Crystal record: Al5PBi2Sb2 (R3m)

This crystal was derived from Ga5PAs2Sb2 (R3m; itself made from GaAs by substitution) by replacing As by Bi, then replacing Ga by Al.

Structure relaxed by r2SCAN in our DFT code. Also run on that structure: the hybrid HSE06 (VASP) and r2SCAN+rVV10+SOC (our DFT code). Relaxed separately: PBEsol (our DFT code).

Computing times, on virtual CPUs of a shared AMD EPYC server
Method | k-points | One run
r2SCAN (our DFT code) | 9×9×9 | 3.7 min on 1 CPU
PBEsol (our DFT code) | 9×9×9 | 2.4 min on 1 CPU
r2SCAN+rVV10+SOC (our DFT code) | 9×9×9 | 3.9 min on 4 CPUs
MS-B86bl (VASP) | 9×9×9 | not given
HSE12s (our DFT code) | 9×9×9 | 84 s on 16 CPUs
HSE06 (VASP) | 8×8×8 | not given
One run is the wall time to compute the 10-atom cell from scratch, at fixed geometry with those k-points, plus any analysis of its bands, orbitals and charges, which differs between methods. HSE06 (VASP) takes its exact exchange from every second k-point along each axis.

The formation energy's elemental references include orthorhombic P.

data_Al5PBi2Sb2
_symmetry_space_group_name_H-M 'R3m'
_symmetry_Int_Tables_number 160
_cell_length_a 4.319
_cell_length_b 4.319
_cell_length_c 53.04
_cell_angle_alpha 90
_cell_angle_beta 90
_cell_angle_gamma 120
loop_
_atom_site_label
_atom_site_fract_x
_atom_site_fract_y
_atom_site_fract_z
P1 0 0 0.0506
Al1 0 0 0.0058
Al2 0 0 0.3958
Al3 0 0 0.7967
Al4 0 0 0.2007
Al5 0 0 0.6016
Bi1 0 0 0.8483
Bi2 0 0 0.6532
Sb1 0 0 0.4462
Sb2 0 0 0.2511

At 0 K, r2SCAN finds no imaginary vibration at the zone centre.

Band gap (eV): r2SCAN gives 0.18, HSE06 gives 0.42, PBEsol gives 0.00, r2SCAN+rVV10+SOC gives 0.00
Formation energy (eV/atom): r2SCAN gives −0.186, PBEsol gives −0.056
Volume per atom (Å³): r2SCAN gives 28.56, PBEsol gives 28.32
Bulk modulus (GPa): PBEsol gives 53
Shear modulus (GPa): PBEsol gives 27
Debye temperature from elasticity (K): PBEsol gives 257
Highest TO phonon at Γ (cm⁻¹): r2SCAN gives 418, PBEsol gives 408

The r2SCAN gap is so narrow that the bands may be crossed or inverted.